CsRbIn2Br4 (C2)

CsRbIn2Br4 was modelled from CsInBr2 (C2/c) by replacing 50% of the Cs by Rb in an ordered pattern.

How was it computed?
VASP relaxed the cell in r2SCAN, with PBE PAW potentials (Br, Rb_sv, In_d, Cs_sv), a 450 eV cutoff, Gaussian smearing of 0.02 eV. That geometry also served for G0W0@PBE (VASP).

Computing times, on virtual CPUs of a shared AMD EPYC server
Method | k-points | One run
r2SCAN (VASP) | 4×4×4 | not given
r2SCAN (GPAW) | 4×4×4 | 4 min on 8 CPUs
LAK (VASP) | 4×4×4 | not given
HSE06 (VASP) | 3×3×3 | not given
HSE12s (VASP) | 2×2×2 | not given
G0W0@PBE (VASP) | 2×2×2 | not given
evGW0@r2SCAN (VASP) | 2×2×2 | not given
One run is the wall time to compute the 8-atom cell from scratch, at fixed geometry with those k-points, plus any analysis of its bands, orbitals and charges, which differs between methods. Semilocal runs correct the energies, forces and stresses of HSE06 (VASP) for a coarse k-mesh, and a single run's time leaves them out.

The G0W0@PBE gap is rough, as its basis and k-mesh aren't fully converged. The formation energy's elemental references include the Br2 molecule.

Where are the atoms?
The crystal is monoclinic (C2). Its primitive cell in extended XYZ format, in Å:
8
Lattice="5.1762 -4.6774 0.021 5.1762 4.6774 0.021 -4.7545 0 6.6844" pbc="T T T"
Br 6.132 -0.685 1.58
Br -0.53 0.675 5.031
Br 1.843 -0.685 1.805
Br 3.751 0.675 5.037
In 3.988 1.331 1.692
In 1.61 -1.357 5.034
Rb 3.988 -3.456 1.692
Cs 1.61 3.502 5.034

What is known of its stability?
At 0 K, PBEsol in the program VASP finds almost no stiffness against one strain. Its r2SCAN energy of mixing from CsInBr2 and RbInBr2 in the C2/c structure is +5 meV/atom.

What does the calculation predict?
Property | Method and value
Band gap (eV) | r2SCAN gives 2.48, G0W0@PBE gives 3.72
Formation energy (eV/atom) | r2SCAN gives −1.459
Volume per atom (Å³) | r2SCAN gives 40.58
Harmonic-mean electron mass (m_e) | r2SCAN gives 0.661

In r2SCAN the gap is direct; the valence edge is mainly Br p and In s; the conduction edge is mainly In p. The self-consistent evGW0@r2SCAN in the program VASP gives a band gap of 4.06 eV. The machine-learned potential MACE-MPA-0 disagrees on the volume per atom, giving 44.70 Å³. Local-orbital vdW-DF-C09 in the program SIESTA has no result, as its relaxation didn't settle in 14 steps.